Relaxed structures: Ba2GaO3Br

Hydrostatic pressure was applied to Ba2GaO3Br. The atoms and the lattice relaxed at each pressure.

Ba2GaO3Br (P4/nmm), relaxed in HSE06 (VASP):
{"group": "P4/nmm", "origin": 2, "cell": {"a": 4.019, "c": 16.789}, "sites": [["Ba", "2c", 0.25, 0.25, 0.6851], ["Ba", "2c", 0.25, 0.25, 0.9134], ["Br", "2c", 0.25, 0.25, 0.4067], ["Ga", "2c", 0.25, 0.25, 0.185], ["O", "2c", 0.25, 0.25, 0.0739], ["O", "4f", 0.25, 0.75, 0.2073]]}

Ba2GaO3Br (P4/nmm), at 3 GPa, relaxed in HSE06 (VASP):
{"group": "P4/nmm", "origin": 2, "cell": {"a": 3.995, "c": 15.681}, "sites": [["Ba", "2c", 0.25, 0.25, 0.667], ["Ba", "2c", 0.25, 0.25, 0.9089], ["Br", "2c", 0.25, 0.25, 0.4257], ["Ga", "2c", 0.25, 0.25, 0.1963], ["O", "2c", 0.25, 0.25, 0.0776], ["O", "4f", 0.25, 0.75, 0.2195]]}

Ba2GaO3Br (P4/nmm), at 3 GPa, relaxed in PBEsol (VASP):
{"group": "P4/nmm", "origin": 2, "cell": {"a": 3.986, "c": 15.325}, "sites": [["Ba", "2c", 0.25, 0.25, 0.6627], ["Ba", "2c", 0.25, 0.25, 0.9078], ["Br", "2c", 0.25, 0.25, 0.4288], ["Ga", "2c", 0.25, 0.25, 0.1996], ["O", "2c", 0.25, 0.25, 0.0776], ["O", "4f", 0.25, 0.75, 0.2227]]}

Ba2GaO3Br (P4/nmm), at 3 GPa, relaxed in r2SCAN (VASP):
{"group": "P4/nmm", "origin": 2, "cell": {"a": 4.004, "c": 15.669}, "sites": [["Ba", "2c", 0.25, 0.25, 0.6659], ["Ba", "2c", 0.25, 0.25, 0.909], ["Br", "2c", 0.25, 0.25, 0.4269], ["Ga", "2c", 0.25, 0.25, 0.1969], ["O", "2c", 0.25, 0.25, 0.0776], ["O", "4f", 0.25, 0.75, 0.2198]]}

Ba2GaO3Br (P4/nmm), at 6 GPa, relaxed in HSE06 (VASP):
{"group": "P4/nmm", "origin": 2, "cell": {"a": 3.968, "c": 15.307}, "sites": [["Ba", "2c", 0.25, 0.25, 0.6621], ["Ba", "2c", 0.25, 0.25, 0.908], ["Br", "2c", 0.25, 0.25, 0.4297], ["Ga", "2c", 0.25, 0.25, 0.1997], ["O", "2c", 0.25, 0.25, 0.0783], ["O", "4f", 0.25, 0.75, 0.2229]]}

Ba2GaO3Br (P4/nmm), at 6 GPa, relaxed in PBEsol (VASP):
{"group": "P4/nmm", "origin": 2, "cell": {"a": 3.956, "c": 15.04}, "sites": [["Ba", "2c", 0.25, 0.25, 0.6593], ["Ba", "2c", 0.25, 0.25, 0.9072], ["Br", "2c", 0.25, 0.25, 0.4314], ["Ga", "2c", 0.25, 0.25, 0.2022], ["O", "2c", 0.25, 0.25, 0.0781], ["O", "4f", 0.25, 0.75, 0.2251]]}

Ba2GaO3Br (P4/nmm), at 6 GPa, relaxed in r2SCAN (VASP):
{"group": "P4/nmm", "origin": 2, "cell": {"a": 3.978, "c": 15.308}, "sites": [["Ba", "2c", 0.25, 0.25, 0.6613], ["Ba", "2c", 0.25, 0.25, 0.9081], ["Br", "2c", 0.25, 0.25, 0.4303], ["Ga", "2c", 0.25, 0.25, 0.2006], ["O", "2c", 0.25, 0.25, 0.0786], ["O", "4f", 0.25, 0.75, 0.2232]]}

Ba2GaO3Br (P4/nmm), at 9 GPa, relaxed in HSE06 (VASP):
{"group": "P4/nmm", "origin": 2, "cell": {"a": 3.941, "c": 15.059}, "sites": [["Ba", "2c", 0.25, 0.25, 0.6593], ["Ba", "2c", 0.25, 0.25, 0.9076], ["Br", "2c", 0.25, 0.25, 0.4317], ["Ga", "2c", 0.25, 0.25, 0.2019], ["O", "2c", 0.25, 0.25, 0.0786], ["O", "4f", 0.25, 0.75, 0.2249]]}

Ba2GaO3Br (P4/nmm), at 9 GPa, relaxed in PBEsol (VASP):
{"group": "P4/nmm", "origin": 2, "cell": {"a": 3.929, "c": 14.833}, "sites": [["Ba", "2c", 0.25, 0.25, 0.6573], ["Ba", "2c", 0.25, 0.25, 0.9069], ["Br", "2c", 0.25, 0.25, 0.4326], ["Ga", "2c", 0.25, 0.25, 0.2039], ["O", "2c", 0.25, 0.25, 0.0783], ["O", "4f", 0.25, 0.75, 0.2267]]}
